Computed properties of MnCoFeNi5 (P4/mmm)

This crystal was derived from MnCoNi6 (P4/mmm; itself made from Ni3Fe by substitution) by replacing 16.7% of the Ni by Fe in an ordered pattern.

How was it computed?
PBE: plane-wave DFT (Quantum ESPRESSO), gave the structure
PET-OMat-S: machine-learned potential, relaxed for itself
r2SCAN: meta-GGA DFT (our DFT code), at the PBE geometry

Computing times, on virtual CPUs of a shared Intel Xeon (Granite Rapids) server
Method | k-points | One run
PBE (Quantum ESPRESSO) | 11×11×6 | 2.5 min on 16 CPUs
r2SCAN (our DFT code) | 11×11×6 | not given
PET-OMat-S | n/a | under 1 s on 1 CPU
One run is the wall time to compute the 8-atom cell from scratch, at fixed geometry with those k-points, plus any analysis of its bands, orbitals and charges, which differs between methods.

The formation energy's elemental references include antiferromagnetic fcc Mn. Bulk MnCoFeNi5 was computed with parallel spins. At its relaxed geometry under PBE, one antiparallel start ends within 15 meV per magnetic atom, so the true order is left open.

Where are the atoms?
{"space_group": "P4/mmm (No. 123)", "abc_angstrom": [3.55, 3.55, 7.129], "angles": [90, 90, 90], "sites": [["Mn", "1a", 0, 0, 0], ["Co", "1b", 0, 0, 0.5], ["Fe", "1c", 0.5, 0.5, 0], ["Ni", "4i", 0, 0.5, 0.2556], ["Ni", "1d", 0.5, 0.5, 0.5]]}

What is known of its stability?
At 0 K, PET-OMat-S finds no imaginary vibration in a supercell of 32 atoms.

What does the calculation predict?
Property | Method and value
Formation energy (eV/atom) | PET-OMat-S gives −0.016
Spin moment per atom (μB) | PBE gives 1.33, r2SCAN gives 1.50
Volume per atom (Å³) | PBE gives 11.23, PET-OMat-S gives 11.09
Bulk modulus (GPa) | PET-OMat-S gives 141

It has no band gap in PBE, and the states at the Fermi level are mainly Ni d and Co d. The force field MEAM disagrees on the bulk modulus, giving 180 GPa.